Relaxed structures: Mo3Pt5

A uniaxial stress strained Mo3Pt5 along [100]. Positive strain is tensile. The atoms and the rest of the lattice relaxed, so that the only stress is the imposed one.

Mo3Pt5 (Pmm2), +1.2% uniaxial strain along [100], relaxed in r2SCAN:
{"group": "Pmm2", "cell": {"a": 3.996, "b": 5.478, "c": 5.617}, "sites": [["Mo", "1a", 0, 0, 0.9864], ["Mo", "2h", 0.5, 0.231, 0.2554], ["Pt", "1a", 0, 0, 0.5], ["Pt", "1b", 0, 0.5, 0.0235], ["Pt", "1b", 0, 0.5, 0.5015], ["Pt", "2h", 0.5, 0.2469, 0.7657]]}

Mo3Pt5 (Pmm2), +1.2% uniaxial strain along [100], relaxed in PBEsol:
{"group": "Pmm2", "cell": {"a": 3.981, "b": 5.449, "c": 5.558}, "sites": [["Mo", "1a", 0, 0, 0.9897], ["Mo", "2h", 0.5, 0.2395, 0.2579], ["Pt", "1a", 0, 0, 0.4987], ["Pt", "1b", 0, 0.5, 0.0188], ["Pt", "1b", 0, 0.5, 0.5006], ["Pt", "2h", 0.5, 0.2463, 0.765]]}

Mo3Pt5 (Pmm2), +2.4% uniaxial strain along [100], relaxed in r2SCAN:
{"group": "Pmm2", "cell": {"a": 4.043, "b": 5.457, "c": 5.591}, "sites": [["Mo", "1a", 0, 0, 0.9853], ["Mo", "2h", 0.5, 0.2309, 0.2559], ["Pt", "1a", 0, 0, 0.499], ["Pt", "1b", 0, 0.5, 0.024], ["Pt", "1b", 0, 0.5, 0.5028], ["Pt", "2h", 0.5, 0.2469, 0.7654]]}

Mo3Pt5 (Pmm2), +2.4% uniaxial strain along [100], relaxed in PBEsol:
{"group": "Pmm2", "cell": {"a": 4.028, "b": 5.428, "c": 5.534}, "sites": [["Mo", "1a", 0, 0, 0.9888], ["Mo", "2h", 0.5, 0.2392, 0.2582], ["Pt", "1a", 0, 0, 0.4979], ["Pt", "1b", 0, 0.5, 0.019], ["Pt", "1b", 0, 0.5, 0.5017], ["Pt", "2h", 0.5, 0.2463, 0.7649]]}

Mo3Pt5 (Pmm2), +3.6% uniaxial strain along [100], relaxed in r2SCAN:
{"group": "Pmm2", "cell": {"a": 4.09, "b": 5.438, "c": 5.567}, "sites": [["Mo", "1a", 0, 0, 0.9841], ["Mo", "2h", 0.5, 0.2307, 0.2562], ["Pt", "1a", 0, 0, 0.4979], ["Pt", "1b", 0, 0.5, 0.0245], ["Pt", "1b", 0, 0.5, 0.5043], ["Pt", "2h", 0.5, 0.2469, 0.7652]]}

Mo3Pt5 (Pmm2), +3.6% uniaxial strain along [100], relaxed in PBEsol:
{"group": "Pmm2", "cell": {"a": 4.075, "b": 5.408, "c": 5.512}, "sites": [["Mo", "1a", 0, 0, 0.9876], ["Mo", "2h", 0.5, 0.2386, 0.2585], ["Pt", "1a", 0, 0, 0.497], ["Pt", "1b", 0, 0.5, 0.0195], ["Pt", "1b", 0, 0.5, 0.5028], ["Pt", "2h", 0.5, 0.2464, 0.7649]]}

Mo3Pt5 (Pmm2), +3.6% uniaxial strain along [100], other dimensions held, relaxed in r2SCAN:
{"group": "Pmm2", "cell": {"a": 4.09, "b": 5.5, "c": 5.644}, "sites": [["Mo", "1a", 0, 0, 0.9816], ["Mo", "2h", 0.5, 0.2263, 0.2542], ["Pt", "1a", 0, 0, 0.4987], ["Pt", "1b", 0, 0.5, 0.0279], ["Pt", "1b", 0, 0.5, 0.5039], ["Pt", "2h", 0.5, 0.2468, 0.7665]]}

Mo3Pt5 (Pmm2), +3.6% uniaxial strain along [100], other dimensions held, relaxed in PBEsol:
{"group": "Pmm2", "cell": {"a": 4.075, "b": 5.472, "c": 5.583}, "sites": [["Mo", "1a", 0, 0, 0.9865], ["Mo", "2h", 0.5, 0.236, 0.2576], ["Pt", "1a", 0, 0, 0.4971], ["Pt", "1b", 0, 0.5, 0.0212], ["Pt", "1b", 0, 0.5, 0.5019], ["Pt", "2h", 0.5, 0.246, 0.7659]]}
